Relaxed structures: In2Al4As4BiP

Hydrostatic pressure was applied to In2Al4As4BiP. The atoms and the lattice relaxed at each pressure.

In2Al4As4BiP (P3m1), relaxed in r2SCAN:
{"group": "P3m1", "cell": {"a": 4.143, "c": 20.607}, "sites": [["Al", "1a", 0, 0, 0.514], ["Al", "1a", 0, 0, 0.9924], ["Al", "1b", "1/3", "2/3", 0.149], ["Al", "1b", "1/3", "2/3", 0.6707], ["As", "1a", 0, 0, 0.1126], ["As", "1a", 0, 0, 0.6335], ["As", "1c", "2/3", "1/3", 0.4774], ["As", "1c", "2/3", "1/3", 0.9561], ["Bi", "1b", "1/3", "2/3", 0.2815], ["In", "1c", "2/3", "1/3", 0.3501], ["In", "1c", "2/3", "1/3", 0.8276], ["P", "1b", "1/3", "2/3", 0.7851]]}

In2Al4As4BiP (P3m1), relaxed in PBEsol:
{"group": "P3m1", "cell": {"a": 4.12, "c": 20.659}, "sites": [["Al", "1a", 0, 0, 0.5152], ["Al", "1a", 0, 0, 0.9915], ["Al", "1b", "1/3", "2/3", 0.1472], ["Al", "1b", "1/3", "2/3", 0.6713], ["As", "1a", 0, 0, 0.1115], ["As", "1a", 0, 0, 0.6341], ["As", "1c", "2/3", "1/3", 0.4783], ["As", "1c", "2/3", "1/3", 0.9554], ["Bi", "1b", "1/3", "2/3", 0.2806], ["In", "1c", "2/3", "1/3", 0.352], ["In", "1c", "2/3", "1/3", 0.8275], ["P", "1b", "1/3", "2/3", 0.7853]]}

In2Al4As4BiP (P3m1), at 1.5 GPa, relaxed in r2SCAN:
{"group": "P3m1", "cell": {"a": 4.108, "c": 20.473}, "sites": [["Al", "1a", 0, 0, 0.5141], ["Al", "1a", 0, 0, 0.9923], ["Al", "1b", "1/3", "2/3", 0.1486], ["Al", "1b", "1/3", "2/3", 0.6706], ["As", "1a", 0, 0, 0.1125], ["As", "1a", 0, 0, 0.6336], ["As", "1c", "2/3", "1/3", 0.4776], ["As", "1c", "2/3", "1/3", 0.9562], ["Bi", "1b", "1/3", "2/3", 0.281], ["In", "1c", "2/3", "1/3", 0.3506], ["In", "1c", "2/3", "1/3", 0.8278], ["P", "1b", "1/3", "2/3", 0.7852]]}

In2Al4As4BiP (P3m1), at 1.5 GPa, relaxed in PBEsol:
{"group": "P3m1", "cell": {"a": 4.085, "c": 20.504}, "sites": [["Al", "1a", 0, 0, 0.5151], ["Al", "1a", 0, 0, 0.9915], ["Al", "1b", "1/3", "2/3", 0.1472], ["Al", "1b", "1/3", "2/3", 0.6712], ["As", "1a", 0, 0, 0.1116], ["As", "1a", 0, 0, 0.6341], ["As", "1c", "2/3", "1/3", 0.4784], ["As", "1c", "2/3", "1/3", 0.9555], ["Bi", "1b", "1/3", "2/3", 0.2802], ["In", "1c", "2/3", "1/3", 0.3522], ["In", "1c", "2/3", "1/3", 0.8278], ["P", "1b", "1/3", "2/3", 0.7853]]}

In2Al4As4BiP (P3m1), at 3 GPa, relaxed in r2SCAN:
{"group": "P3m1", "cell": {"a": 4.077, "c": 20.356}, "sites": [["Al", "1a", 0, 0, 0.5143], ["Al", "1a", 0, 0, 0.9922], ["Al", "1b", "1/3", "2/3", 0.1481], ["Al", "1b", "1/3", "2/3", 0.6706], ["As", "1a", 0, 0, 0.1124], ["As", "1a", 0, 0, 0.6337], ["As", "1c", "2/3", "1/3", 0.4778], ["As", "1c", "2/3", "1/3", 0.9563], ["Bi", "1b", "1/3", "2/3", 0.2804], ["In", "1c", "2/3", "1/3", 0.351], ["In", "1c", "2/3", "1/3", 0.828], ["P", "1b", "1/3", "2/3", 0.7852]]}

In2Al4As4BiP (P3m1), at 3 GPa, relaxed in PBEsol:
{"group": "P3m1", "cell": {"a": 4.056, "c": 20.364}, "sites": [["Al", "1a", 0, 0, 0.515], ["Al", "1a", 0, 0, 0.9915], ["Al", "1b", "1/3", "2/3", 0.1471], ["Al", "1b", "1/3", "2/3", 0.671], ["As", "1a", 0, 0, 0.1116], ["As", "1a", 0, 0, 0.6341], ["As", "1c", "2/3", "1/3", 0.4784], ["As", "1c", "2/3", "1/3", 0.9557], ["Bi", "1b", "1/3", "2/3", 0.2798], ["In", "1c", "2/3", "1/3", 0.3523], ["In", "1c", "2/3", "1/3", 0.828], ["P", "1b", "1/3", "2/3", 0.7853]]}

In2Al4As4BiP (P3m1), at 4.5 GPa, relaxed in r2SCAN (doubtful: the k-mesh, or the interpolation on it, may be too coarse):
{"group": "P3m1", "cell": {"a": 4.047, "c": 20.263}, "sites": [["Al", "1a", 0, 0, 0.5145], ["Al", "1a", 0, 0, 0.9921], ["Al", "1b", "1/3", "2/3", 0.1477], ["Al", "1b", "1/3", "2/3", 0.6706], ["As", "1a", 0, 0, 0.1122], ["As", "1a", 0, 0, 0.6337], ["As", "1c", "2/3", "1/3", 0.4781], ["As", "1c", "2/3", "1/3", 0.9563], ["Bi", "1b", "1/3", "2/3", 0.2799], ["In", "1c", "2/3", "1/3", 0.3516], ["In", "1c", "2/3", "1/3", 0.8282], ["P", "1b", "1/3", "2/3", 0.7851]]}

In2Al4As4BiP (P3m1), at 4.5 GPa, relaxed in PBEsol:
{"group": "P3m1", "cell": {"a": 4.029, "c": 20.239}, "sites": [["Al", "1a", 0, 0, 0.515], ["Al", "1a", 0, 0, 0.9916], ["Al", "1b", "1/3", "2/3", 0.1471], ["Al", "1b", "1/3", "2/3", 0.6709], ["As", "1a", 0, 0, 0.1117], ["As", "1a", 0, 0, 0.6341], ["As", "1c", "2/3", "1/3", 0.4785], ["As", "1c", "2/3", "1/3", 0.9558], ["Bi", "1b", "1/3", "2/3", 0.2795], ["In", "1c", "2/3", "1/3", 0.3525], ["In", "1c", "2/3", "1/3", 0.8281], ["P", "1b", "1/3", "2/3", 0.7853]]}

In2Al4As4BiP (P3m1), at 6 GPa, relaxed in r2SCAN (doubtful: the k-mesh, or the interpolation on it, may be too coarse):
{"group": "P3m1", "cell": {"a": 4.02, "c": 20.169}, "sites": [["Al", "1a", 0, 0, 0.5146], ["Al", "1a", 0, 0, 0.992], ["Al", "1b", "1/3", "2/3", 0.1474], ["Al", "1b", "1/3", "2/3", 0.6706], ["As", "1a", 0, 0, 0.112], ["As", "1a", 0, 0, 0.6338], ["As", "1c", "2/3", "1/3", 0.4783], ["As", "1c", "2/3", "1/3", 0.9564], ["Bi", "1b", "1/3", "2/3", 0.2794], ["In", "1c", "2/3", "1/3", 0.352], ["In", "1c", "2/3", "1/3", 0.8284], ["P", "1b", "1/3", "2/3", 0.7851]]}

In2Al4As4BiP (P3m1), at 6 GPa, relaxed in PBEsol:
{"group": "P3m1", "cell": {"a": 4.004, "c": 20.124}, "sites": [["Al", "1a", 0, 0, 0.5149], ["Al", "1a", 0, 0, 0.9916], ["Al", "1b", "1/3", "2/3", 0.147], ["Al", "1b", "1/3", "2/3", 0.6708], ["As", "1a", 0, 0, 0.1117], ["As", "1a", 0, 0, 0.6341], ["As", "1c", "2/3", "1/3", 0.4786], ["As", "1c", "2/3", "1/3", 0.9559], ["Bi", "1b", "1/3", "2/3", 0.2792], ["In", "1c", "2/3", "1/3", 0.3526], ["In", "1c", "2/3", "1/3", 0.8283], ["P", "1b", "1/3", "2/3", 0.7853]]}
